Y2AgAuTi4O12 (Pm)

Y2AgAuTi4O12 was derived from YCuTi2O6 (Pmn21; itself made from CaTiO3 by substitution) by replacing Cu by Au, then replacing 50% of the Au by Ag in an ordered pattern.

How was it computed?
PBEsol: plane-wave DFT (VASP), gave the structure
HSE06: hybrid DFT (VASP), at the PBEsol geometry
MACE-MPA-0: machine-learned potential, relaxed for itself

Computing times, on virtual CPUs of a shared server
Method | k-points | One run
PBEsol (VASP) | 3×4×4 | not given
r2SCAN (Quantum ESPRESSO) | 3×4×4 | 9.5 min on 16 CPUs
HSE06 (VASP) | 2×2×2 | not given
MACE-MPA-0 | n/a | under 1 s on 1 CPU
One run is the wall time to compute the 20-atom cell from scratch, at fixed geometry with those k-points, plus any analysis of its bands, orbitals and charges, which differs between methods.

What does the calculation predict?
Band gap (eV): PBEsol gives 1.42, HSE06 gives 2.75
Formation energy (eV/atom): PBEsol gives −2.734, MACE-MPA-0 gives −2.777
Volume per atom (Å³): PBEsol gives 11.52, MACE-MPA-0 gives 12.20
Bulk modulus (GPa): PBEsol gives 79, MACE-MPA-0 gives 127

In PBEsol the gap is nearly direct; the valence edge is mainly Au d and O p; the conduction edge is mainly Ti d.

What is known of its stability?
At 0 K, PBEsol finds no imaginary vibration at the zone centre. Its PBEsol energy of mixing from YAuTi2O6 and YAgTi2O6 in the Pmn21 structure is +8 meV/atom.

Where are the atoms?
The crystal is monoclinic (Pm). Its primitive cell in POSCAR format:
Y2AgAuTi4O12
1.0
7.382 0 0
0 5.822 -0.0395
0 -0.036 5.3626
O Ti Ag Au Y
12 4 1 1 2
Direct
0 0.2482 0.082
0.5 0.3189 0.8759
0 0.6858 0.381
0.5 0.7488 0.5873
0.8157 0.5831 0.8084
0.2775 0.9286 0.2508
0.7225 0.9286 0.2508
0.1843 0.5831 0.8084
0.7805 0.0663 0.7453
0.3108 0.4093 0.3119
0.6892 0.4093 0.3119
0.2195 0.0663 0.7453
0.2461 0.3165 0.9638
0.7539 0.3165 0.9638
0.2529 0.6806 0.4682
0.7471 0.6806 0.4682
0 0.215 0.493
0.5 0.816 0.9866
0.5 0.1314 0.4982
0 0.8669 0.9992